Computed properties of Mg4HfZr3Cu3AgIn4 (R3m)

This crystal was derived from MgHfCuZn (F-43m) by replacing 25% of the Cu by Ag in an ordered pattern, then replacing Zn by In, then replacing 75% of the Hf by Zr in an ordered pattern.

Structure relaxed by r2SCAN in the program VASP. Also run on that structure: BEEF-vdW (VASP). Relaxed separately: PBEsol (VASP) and the machine-learned potential PET-OMAD-S.

Computing times, on virtual CPUs of a shared Intel Xeon server
Method | k-points | One run
r2SCAN (VASP) | 5×5×5 | 2.6 min on 16 CPUs
PBEsol (VASP) | 5×5×5 | 3 min on 4 CPUs
BEEF-vdW (VASP) | 5×5×5 | 13 min on 1 CPU
PET-OMAD-S | n/a | under 1 s on 1 CPU
One run is the wall time to compute the 16-atom cell from scratch, at fixed geometry with those k-points, plus any analysis of its bands, orbitals and charges, which differs between methods.

In a related crystal, the density of states within 0.4 eV of E_F still moved on a denser k-mesh. BEEF-vdW is a GGA with nonlocal correlation for dispersion forces, fitted with surface chemistry in mind. The density of states is a broadened average over interpolated bands, and can be 20% or more from the value at the Fermi level itself.

{"space_group": "R3m (No. 160, hexagonal axes)", "abc_angstrom": [9.555, 9.555, 11.703], "angles": [90, 90, 120], "sites": [["Mg", "9b", 0.335, 0.1675, 0.1659], ["Mg", "3a", 0, 0, 0.5014], ["Ag", "3a", 0, 0, 0.2466], ["Cu", "9b", 0.5052, 0.0104, 0.2523], ["In", "3a", 0, 0, 0.7526], ["In", "9b", 0.1659, 0.3317, 0.082], ["Zr", "9b", 0.5035, 0.007, 0.0008], ["Hf", "3a", 0, 0, 0.9962]]}

Property | Method and value
Formation energy (eV/atom) | r2SCAN gives −0.124, PBEsol gives −0.114, PET-OMAD-S gives −0.119
Volume per atom (Å³) | r2SCAN gives 19.28, PBEsol gives 18.87, PET-OMAD-S gives 18.86
Bulk modulus (GPa) | PET-OMAD-S gives 86
Density of states within 0.4 eV of E_F (states/eV per atom) | r2SCAN gives 0.46, PBEsol gives 0.51, BEEF-vdW gives 0.54

It has no band gap in r2SCAN.

At 0 K, PET-OMAD-S finds no imaginary vibration at the zone centre.